Relaxed structures: K2Y2S3O

In K2Y2S3O, every K atom was replaced by Rb, Cs or Tl. Each began in the structure of K2Y2S3O, and the atoms and the lattice relaxed within its symmetry.

K2Y2S3O (Pm), relaxed in r2SCAN (VASP):
{"group": "Pm", "cell": {"a": 6.746, "b": 3.885, "c": 7.671, "beta": 107.52}, "sites": [["K", "1a", 0.5017, 0, 0.4876], ["K", "1b", 0.9979, 0.5, 0.4914], ["O", "1a", 0.2823, 0, 0.8689], ["S", "1a", 0.7362, 0, 0.1949], ["S", "1b", 0.2326, 0.5, 0.2095], ["S", "1b", 0.7588, 0.5, 0.7784], ["Y", "1a", 0.0155, 0, 0.9863], ["Y", "1b", 0.475, 0.5, 0.9829]]}

K2Y2S3O (Pm), relaxed in MS2 (VASP):
{"group": "Pm", "cell": {"a": 6.737, "b": 3.881, "c": 7.68, "beta": 107.41}, "sites": [["K", "1a", 0.5023, 0, 0.4874], ["K", "1b", 0.9949, 0.5, 0.4889], ["O", "1a", 0.2834, 0, 0.8709], ["S", "1a", 0.736, 0, 0.1943], ["S", "1b", 0.2326, 0.5, 0.2098], ["S", "1b", 0.7594, 0.5, 0.779], ["Y", "1a", 0.0163, 0, 0.9865], ["Y", "1b", 0.4753, 0.5, 0.9833]]}

K2Y2S3O (Pm), relaxed in PBE (CP2K):
{"group": "Pm", "cell": {"a": 6.782, "b": 3.903, "c": 7.723, "beta": 107.4}, "sites": [["K", "1a", 0.5027, 0, 0.4878], ["K", "1b", 0.994, 0.5, 0.4879], ["O", "1a", 0.2831, 0, 0.8709], ["S", "1a", 0.7355, 0, 0.1934], ["S", "1b", 0.2323, 0.5, 0.209], ["S", "1b", 0.7602, 0.5, 0.7804], ["Y", "1a", 0.0164, 0, 0.9865], ["Y", "1b", 0.4758, 0.5, 0.984]]}

Rb2Y2S3O (Pm), relaxed in PBEsol (VASP):
{"group": "Pm", "cell": {"a": 6.716, "b": 3.864, "c": 7.892, "beta": 106.82}, "sites": [["O", "1a", 0.2862, 0, 0.8755], ["Rb", "1a", 0.4981, 0, 0.4886], ["Rb", "1b", 0.9994, 0.5, 0.4908], ["S", "1a", 0.7339, 0, 0.1881], ["S", "1b", 0.2285, 0.5, 0.1992], ["S", "1b", 0.7621, 0.5, 0.7884], ["Y", "1a", 0.0165, 0, 0.9858], ["Y", "1b", 0.4754, 0.5, 0.9836]]}

Rb2Y2S3O (Pm), relaxed in MS2 (VASP):
{"group": "Pm", "cell": {"a": 6.772, "b": 3.904, "c": 7.98, "beta": 106.85}, "sites": [["O", "1a", 0.2854, 0, 0.8763], ["Rb", "1a", 0.4978, 0, 0.4883], ["Rb", "1b", 0.0003, 0.5, 0.4915], ["S", "1a", 0.7334, 0, 0.1869], ["S", "1b", 0.2282, 0.5, 0.198], ["S", "1b", 0.7621, 0.5, 0.7887], ["Y", "1a", 0.017, 0, 0.9856], ["Y", "1b", 0.4758, 0.5, 0.9847]]}

Rb2Y2S3O (Pm), relaxed in PBE (CP2K):
{"group": "Pm", "cell": {"a": 6.83, "b": 3.935, "c": 8.026, "beta": 106.82}, "sites": [["O", "1a", 0.2854, 0, 0.8761], ["Rb", "1a", 0.4974, 0, 0.4896], ["Rb", "1b", 0.999, 0.5, 0.4905], ["S", "1a", 0.7325, 0, 0.1856], ["S", "1b", 0.2278, 0.5, 0.1965], ["S", "1b", 0.7635, 0.5, 0.7907], ["Y", "1a", 0.0177, 0, 0.9854], ["Y", "1b", 0.4767, 0.5, 0.9856]]}

Cs2Y2S3O (Pm), relaxed in PBEsol (VASP):
{"group": "Pm", "cell": {"a": 6.752, "b": 3.882, "c": 8.238, "beta": 106.02}, "sites": [["Cs", "1a", 0.4941, 0, 0.49], ["Cs", "1b", 0.9984, 0.5, 0.4877], ["O", "1a", 0.2906, 0, 0.8837], ["S", "1a", 0.7308, 0, 0.1806], ["S", "1b", 0.2248, 0.5, 0.1883], ["S", "1b", 0.767, 0.5, 0.7996], ["Y", "1a", 0.0184, 0, 0.9855], ["Y", "1b", 0.4758, 0.5, 0.9846]]}

Cs2Y2S3O (Pm), relaxed in MS2 (VASP):
{"group": "Pm", "cell": {"a": 6.814, "b": 3.925, "c": 8.342, "beta": 106.03}, "sites": [["Cs", "1a", 0.4948, 0, 0.4895], ["Cs", "1b", 0.9983, 0.5, 0.4878], ["O", "1a", 0.2898, 0, 0.885], ["S", "1a", 0.7301, 0, 0.1789], ["S", "1b", 0.2245, 0.5, 0.187], ["S", "1b", 0.7673, 0.5, 0.8004], ["Y", "1a", 0.0191, 0, 0.9856], ["Y", "1b", 0.4762, 0.5, 0.9858]]}

Cs2Y2S3O (Pm), relaxed in PBE (CP2K):
{"group": "Pm", "cell": {"a": 6.893, "b": 3.968, "c": 8.372, "beta": 106.1}, "sites": [["Cs", "1a", 0.4934, 0, 0.4917], ["Cs", "1b", 0.9977, 0.5, 0.487], ["O", "1a", 0.2894, 0, 0.8844], ["S", "1a", 0.7288, 0, 0.1775], ["S", "1b", 0.2242, 0.5, 0.1852], ["S", "1b", 0.7689, 0.5, 0.8024], ["Y", "1a", 0.0205, 0, 0.9849], ["Y", "1b", 0.4771, 0.5, 0.9869]]}

Tl2Y2S3O (Pm), relaxed in MS2 (VASP):
{"group": "Pm", "cell": {"a": 6.678, "b": 3.835, "c": 7.94, "beta": 106.77}, "sites": [["O", "1a", 0.2961, 0, 0.8938], ["S", "1a", 0.7391, 0, 0.2053], ["S", "1b", 0.2306, 0.5, 0.2042], ["S", "1b", 0.7602, 0.5, 0.7901], ["Tl", "1a", 0.4929, 0, 0.4813], ["Tl", "1b", 0.9918, 0.5, 0.4615], ["Y", "1a", 0.0169, 0, 0.9834], ["Y", "1b", 0.4724, 0.5, 0.9804]]}

Tl2Y2S3O (Pm), relaxed in PBE (CP2K):
{"group": "Pm", "cell": {"a": 6.755, "b": 3.874, "c": 8.049, "beta": 106.91}, "sites": [["O", "1a", 0.2951, 0, 0.8954], ["S", "1a", 0.7377, 0, 0.2016], ["S", "1b", 0.2301, 0.5, 0.2027], ["S", "1b", 0.7605, 0.5, 0.7948], ["Tl", "1a", 0.4986, 0, 0.4804], ["Tl", "1b", 0.9891, 0.5, 0.4582], ["Y", "1a", 0.017, 0, 0.9847], ["Y", "1b", 0.4718, 0.5, 0.9822]]}

Tl2Y2S3O (Pm), held on the lattice of K2Y2S3O, relaxed in r2SCAN (VASP):
{"group": "Pm", "cell": {"a": 6.746, "b": 3.885, "c": 7.672, "beta": 107.52}, "sites": [["O", "1a", 0.2952, 0, 0.8855], ["S", "1a", 0.7403, 0, 0.2081], ["S", "1b", 0.2301, 0.5, 0.2023], ["S", "1b", 0.7602, 0.5, 0.7853], ["Tl", "1a", 0.4869, 0, 0.4885], ["Tl", "1b", 0.9966, 0.5, 0.4722], ["Y", "1a", 0.0191, 0, 0.9801], ["Y", "1b", 0.4716, 0.5, 0.9779]]}

Tl2Y2S3O (Pm), held on the lattice of K2Y2S3O, relaxed in PBEsol (VASP):
{"group": "Pm", "cell": {"a": 6.683, "b": 3.843, "c": 7.608, "beta": 107.38}, "sites": [["O", "1a", 0.2956, 0, 0.8859], ["S", "1a", 0.7401, 0, 0.2088], ["S", "1b", 0.2305, 0.5, 0.2041], ["S", "1b", 0.7598, 0.5, 0.7836], ["Tl", "1a", 0.488, 0, 0.4873], ["Tl", "1b", 0.996, 0.5, 0.4723], ["Y", "1a", 0.0185, 0, 0.9804], ["Y", "1b", 0.4715, 0.5, 0.9776]]}

Tl2Y2S3O (Pm), held on the lattice of K2Y2S3O, relaxed in MS2 (VASP):
{"group": "Pm", "cell": {"a": 6.737, "b": 3.881, "c": 7.68, "beta": 107.41}, "sites": [["O", "1a", 0.296, 0, 0.8872], ["S", "1a", 0.7402, 0, 0.2079], ["S", "1b", 0.2298, 0.5, 0.2027], ["S", "1b", 0.7601, 0.5, 0.7849], ["Tl", "1a", 0.4861, 0, 0.4878], ["Tl", "1b", 0.9964, 0.5, 0.4717], ["Y", "1a", 0.0194, 0, 0.9797], ["Y", "1b", 0.4719, 0.5, 0.9781]]}

Tl2Y2S3O (Pm), held on the lattice of K2Y2S3O, relaxed in PBE (CP2K):
{"group": "Pm", "cell": {"a": 6.782, "b": 3.903, "c": 7.723, "beta": 107.39}, "sites": [["O", "1a", 0.2948, 0, 0.8859], ["S", "1a", 0.7387, 0, 0.2048], ["S", "1b", 0.2296, 0.5, 0.2018], ["S", "1b", 0.7611, 0.5, 0.7874], ["Tl", "1a", 0.4904, 0, 0.4878], ["Tl", "1b", 0.994, 0.5, 0.4722], ["Y", "1a", 0.0194, 0, 0.9809], ["Y", "1b", 0.4719, 0.5, 0.9792]]}
